Relaxed structures: AuCoS2

In AuCoS2, one Au atom in 8 was replaced by Ag, Hg or Pb. All runs used one cell of 32 atoms, in which the atoms and the lattice relaxed.

AuCoS2 (P2/c), relaxed in HISS+SOC:
{"group": "P2/c", "cell": {"a": 6.745, "b": 3.354, "c": 5.886, "beta": 97.97}, "sites": [["Au", "2b", 0.5, 0.5, 0], ["Co", "2e", 0, 0.2492, 0.75], ["S", "4g", 0.1713, 0.2697, 0.4468]]}

Ag substituting for Au in AuCoS2 (P2/c), 1 in 8, relaxed in r2SCAN:
32
Lattice="5.9827 0.0639 5.8299 -0.758 6.7165 5.8313 -0.8857 -6.7172 5.8143" pbc="T T T"
S 0.781 -0.895 2.607
Co -0.615 -0.837 4.371
Co -0.567 2.531 4.375
S 0.363 -2.481 5.518
S 0.409 0.9 5.526
S 0.441 4.275 5.518
Au 2.562 -1.689 5.829
Au 2.596 1.711 5.828
S 4.752 -0.853 6.139
Co -1.008 0.847 7.28
Co 5.76 0.891 7.282
Co -0.961 4.197 7.286
S -0.082 -4.269 8.391
S -0.055 -0.912 8.423
S -0.001 2.445 8.443
Au 2.118 -4.982 8.718
Au 2.154 -1.648 8.736
Au 2.217 5.069 8.744
Au 2.189 1.687 8.753
S 4.362 -2.384 9.048
S 4.389 0.974 9.08
S 4.412 4.317 9.05
Co 5.315 -4.143 10.191
S -0.478 0.852 11.334
Au 1.745 -1.606 11.642
Ag 1.775 1.711 11.651
S 3.898 -4.195 11.945
S 3.944 -0.815 11.953
S 4.027 2.569 11.968
Co 4.923 -2.459 13.101
S 3.55 0.976 14.859
Co 4.51 -0.775 16.017

Ag substituting for Au in AuCoS2 (P2/c), 1 in 8, relaxed in PBEsol:
32
Lattice="5.9095 0.0566 5.7581 -0.7637 6.6198 5.7675 -0.8766 -6.6197 5.7519" pbc="T T T"
S 0.754 -0.885 2.58
Co -0.612 -0.807 4.325
Co -0.571 2.51 4.325
S 0.338 -2.439 5.46
S 0.377 0.891 5.468
S 0.405 4.214 5.46
Au 2.53 -1.665 5.762
Au 2.559 1.683 5.761
S 4.712 -0.848 6.062
Co -1.012 0.818 7.201
Co 5.688 0.856 7.196
Co -0.965 4.121 7.208
S -0.103 -4.209 8.306
S -0.081 -0.901 8.333
S -0.031 2.408 8.35
Au 2.09 -4.909 8.628
Au 2.121 -1.627 8.637
Au 2.151 1.656 8.645
Au 2.177 4.993 8.645
S 4.322 -2.352 8.941
S 4.363 4.251 8.941
S 4.345 0.956 8.968
Co 5.253 -4.071 10.073
S -0.492 0.849 11.217
Au 1.711 -1.589 11.512
Ag 1.739 1.683 11.521
S 3.865 -4.144 11.806
S 3.903 -0.815 11.814
S 3.97 2.518 11.824
Co 4.853 -2.446 12.949
S 3.509 0.959 14.692
Co 4.443 -0.755 15.833

Ag substituting for Au in AuCoS2 (P2/c), 1 in 8, relaxed in HSE06:
32
Lattice="5.9689 0.0603 5.8415 -0.7676 6.7172 5.8505 -0.8881 -6.7181 5.8347" pbc="T T T"
S 0.777 -0.896 2.616
Co -0.62 -0.836 4.386
Co -0.574 2.532 4.39
S 0.357 -2.478 5.537
S 0.401 0.902 5.544
S 0.43 4.278 5.537
Au 2.552 -1.683 5.845
Au 2.586 1.709 5.844
S 4.741 -0.86 6.151
Co -1.016 0.847 7.304
Co 5.745 0.887 7.298
Co -0.971 4.197 7.31
S -0.089 -4.271 8.422
S -0.064 -0.913 8.453
S -0.012 2.444 8.472
Au 2.107 -4.989 8.75
Au 2.141 -1.65 8.761
Au 2.176 1.689 8.773
Au 2.202 5.068 8.769
S 4.347 -2.386 9.07
S 4.372 0.972 9.101
S 4.394 4.315 9.072
Co 5.298 -4.146 10.218
S -0.494 0.855 11.373
Au 1.731 -1.616 11.678
Ag 1.758 1.709 11.687
S 3.882 -4.202 11.979
S 3.926 -0.822 11.985
S 4.01 2.563 12
Co 4.903 -2.463 13.137
S 3.528 0.974 14.901
Co 4.486 -0.779 16.063

Ag substituting for Au in AuCoS2 (P2/c), 1 in 8, relaxed in HISS+SOC:
32
Lattice="5.9506 0.0633 5.831 -0.7577 6.7017 5.8358 -0.8836 -6.7023 5.8188" pbc="T T T"
S 0.783 -0.896 2.61
Co -0.615 -0.836 4.374
Co -0.567 2.526 4.379
S 0.367 -2.47 5.523
S 0.412 0.902 5.528
S 0.443 4.271 5.523
Au 2.545 -1.674 5.833
Au 2.581 1.707 5.831
S 4.718 -0.857 6.14
Co -1.005 0.847 7.285
Co 5.728 0.888 7.284
Co -0.959 4.188 7.292
S -0.077 -4.263 8.398
S -0.051 -0.913 8.43
S 0.003 2.436 8.451
Au 2.101 -4.976 8.734
Au 2.139 -1.644 8.741
Au 2.177 1.687 8.748
Au 2.202 5.058 8.749
S 4.329 -2.376 9.051
S 4.355 0.975 9.083
S 4.378 4.31 9.053
Co 5.283 -4.135 10.196
S -0.483 0.851 11.341
Au 1.733 -1.614 11.649
Ag 1.76 1.707 11.659
S 3.866 -4.191 11.953
S 3.911 -0.818 11.959
S 4.003 2.562 11.976
Co 4.892 -2.452 13.108
S 3.517 0.978 14.867
Co 4.479 -0.775 16.026

Hg substituting for Au in AuCoS2 (P2/c), 1 in 8, relaxed in r2SCAN:
32
Lattice="6.0027 0.0643 5.8417 -0.7603 6.7389 5.8433 -0.8809 -6.7315 5.8179" pbc="T T T"
S 0.789 -0.89 2.612
Co -0.616 -0.84 4.372
Co -0.566 2.534 4.374
S 0.37 -2.479 5.527
S 0.421 0.898 5.529
S 0.443 4.283 5.528
Au 2.567 -1.65 5.837
Au 2.606 1.718 5.839
S 4.769 -0.848 6.151
Co -0.995 0.846 7.295
Co 5.778 0.902 7.305
Co -0.961 4.226 7.304
S -0.074 -4.27 8.402
S -0.048 -0.911 8.436
S 0.006 2.461 8.457
Au 2.126 -4.999 8.746
Au 2.166 -1.648 8.748
Au 2.205 1.703 8.751
Au 2.226 5.087 8.761
S 4.379 -2.385 9.06
S 4.405 0.974 9.095
S 4.423 4.326 9.067
Co 5.327 -4.142 10.202
S -0.532 0.864 11.339
Au 1.764 -1.646 11.66
Hg 1.786 1.722 11.67
S 3.911 -4.194 11.967
S 3.961 -0.817 11.969
S 4.103 2.579 12.001
Co 4.947 -2.455 13.125
S 3.565 0.982 14.883
Co 4.532 -0.783 16.036

Hg substituting for Au in AuCoS2 (P2/c), 1 in 8, relaxed in PBEsol:
32
Lattice="5.9406 0.0638 5.7738 -0.7564 6.6443 5.7799 -0.875 -6.6354 5.7531" pbc="T T T"
S 0.765 -0.88 2.583
Co -0.611 -0.812 4.323
Co -0.563 2.514 4.326
S 0.345 -2.439 5.468
S 0.396 0.886 5.47
S 0.421 4.226 5.469
Au 2.537 -1.624 5.769
Au 2.577 1.694 5.773
S 4.734 -0.838 6.077
Co -0.993 0.819 7.215
Co 5.717 0.874 7.221
Co -0.957 4.152 7.224
S -0.095 -4.212 8.309
S -0.068 -0.902 8.346
S -0.015 2.424 8.365
Au 2.178 1.673 8.645
Au 2.102 -4.92 8.655
Au 2.14 -1.624 8.65
Au 2.199 5.016 8.663
S 4.347 -2.346 8.954
S 4.374 0.965 8.992
S 4.39 4.268 8.964
Co 5.272 -4.066 10.086
S -0.554 0.858 11.215
Au 1.743 -1.623 11.531
Hg 1.762 1.698 11.54
S 3.884 -4.133 11.83
S 3.935 -0.809 11.832
S 4.078 2.539 11.865
Co 4.891 -2.435 12.977
S 3.539 0.973 14.715
Co 4.48 -0.755 15.856

Hg substituting for Au in AuCoS2 (P2/c), 1 in 8, relaxed in HSE06:
32
Lattice="5.9845 0.0738 5.8465 -0.7613 6.7385 5.8624 -0.901 -6.7317 5.8351" pbc="T T T"
S 0.783 -0.88 2.632
Co -0.623 -0.837 4.396
Co -0.561 2.533 4.386
S 0.362 -2.48 5.544
S 0.435 4.286 5.545
S 0.411 0.903 5.552
Au 2.549 -1.633 5.851
Au 2.594 1.722 5.851
S 4.753 -0.841 6.157
Co -1.008 0.846 7.318
Co 5.75 0.912 7.316
Co -0.955 4.23 7.334
S -0.095 -4.273 8.423
S -0.072 -0.918 8.459
S -0.01 2.456 8.484
Au 2.099 -5.008 8.749
Au 2.144 -1.643 8.769
Au 2.188 1.721 8.789
Au 2.214 5.092 8.782
S 4.36 -2.368 9.078
S 4.382 0.986 9.114
S 4.406 4.324 9.07
Co 5.295 -4.133 10.22
S -0.555 0.849 11.375
Au 1.738 -1.654 11.686
Hg 1.763 1.726 11.7
S 3.876 -4.19 11.985
S 3.926 -0.807 11.993
S 4.081 2.603 12.025
Co 4.911 -2.45 13.141
S 3.536 0.996 14.916
Co 4.481 -0.778 16.066

Pb substituting for Au in AuCoS2 (P2/c), 1 in 8, relaxed in r2SCAN:
32
Lattice="6.0764 0.2373 5.8499 -0.5947 6.7552 5.8721 -1.0456 -6.7337 5.784" pbc="T T T"
S 0.774 -0.874 2.614
Co -0.622 -0.83 4.371
Co -0.459 2.559 4.397
S 0.342 -2.514 5.532
S 0.598 4.32 5.54
S 0.501 0.9 5.554
Au 2.555 -1.597 5.849
Au 2.684 1.81 5.85
S 4.771 -0.7 6.16
Co -0.95 0.884 7.304
Co 5.828 1.061 7.303
Co -0.792 4.256 7.331
S -0.203 -4.285 8.345
S -0.09 -0.924 8.424
S 0.086 2.455 8.479
Au 2.029 -4.874 8.705
Au 2.162 -1.557 8.742
Au 2.294 1.761 8.779
Au 2.387 5.188 8.786
S 4.414 -2.19 9.06
S 4.527 1.172 9.139
S 4.595 4.494 9.086
Co 5.274 -3.997 10.18
S -0.611 0.771 11.31
Au 1.768 -1.517 11.635
Pb 1.864 1.821 11.678
S 3.823 -4.013 11.93
S 3.982 -0.599 11.952
S 4.339 2.871 12.047
Co 4.945 -2.284 13.113
S 3.643 1.187 14.877
Co 4.521 -0.614 16.025

Pb substituting for Au in AuCoS2 (P2/c), 1 in 8, relaxed in PBEsol:
32
Lattice="6.0055 0.2445 5.775 -0.5872 6.6633 5.8083 -1.0507 -6.639 5.7158" pbc="T T T"
S 0.749 -0.857 2.589
Co -0.615 -0.8 4.328
Co -0.456 2.534 4.346
S 0.309 -2.478 5.468
S 0.468 0.885 5.498
S 0.575 4.259 5.48
Au 2.519 -1.57 5.775
Au 2.651 1.791 5.78
S 4.728 -0.677 6.081
Co -0.963 0.858 7.22
Co 5.758 1.049 7.214
Co -0.782 4.194 7.256
S -0.237 -4.226 8.249
S -0.123 -0.919 8.325
S 0.058 2.419 8.378
Au 1.991 -4.785 8.619
Au 2.126 -1.528 8.638
Au 2.261 1.729 8.657
Au 2.358 5.123 8.684
S 4.375 -2.138 8.951
S 4.489 1.169 9.027
S 4.554 4.439 8.971
Co 5.215 -3.915 10.056
S -0.628 0.76 11.186
Au 1.732 -1.487 11.501
Pb 1.832 1.803 11.542
S 3.783 -3.942 11.778
S 3.943 -0.578 11.808
S 4.293 2.847 11.899
Co 4.866 -2.256 12.948
S 3.606 1.187 14.706
Co 4.446 -0.587 15.828

Pb substituting for Au in AuCoS2 (P2/c), 1 in 8, relaxed in HSE06:
32
Lattice="6.0637 0.2239 5.8613 -0.6073 6.7474 5.8826 -1.0354 -6.7298 5.8022" pbc="T T T"
S 0.775 -0.873 2.624
Co -0.622 -0.829 4.382
Co -0.462 2.559 4.401
S 0.341 -2.509 5.545
S 0.493 0.903 5.562
S 0.589 4.32 5.55
Au 2.555 -1.62 5.866
Au 2.675 1.801 5.862
S 4.76 -0.718 6.174
Co -0.951 0.878 7.317
Co 5.811 1.043 7.323
Co -0.799 4.251 7.348
S -0.191 -4.289 8.366
S -0.089 -0.928 8.447
S 0.079 2.443 8.5
Au 2.03 -4.894 8.729
Au 2.157 -1.564 8.763
Au 2.284 1.766 8.797
Au 2.371 5.175 8.803
S 4.403 -2.2 9.079
S 4.574 4.475 9.099
S 4.505 1.161 9.16
Co 5.265 -4.006 10.209
S -0.617 0.768 11.34
Au 1.759 -1.507 11.66
Pb 1.853 1.81 11.704
S 3.821 -4.031 11.964
S 3.973 -0.619 11.981
S 4.324 2.851 12.068
Co 4.937 -2.299 13.144
S 3.628 1.176 14.909
Co 4.506 -0.631 16.061
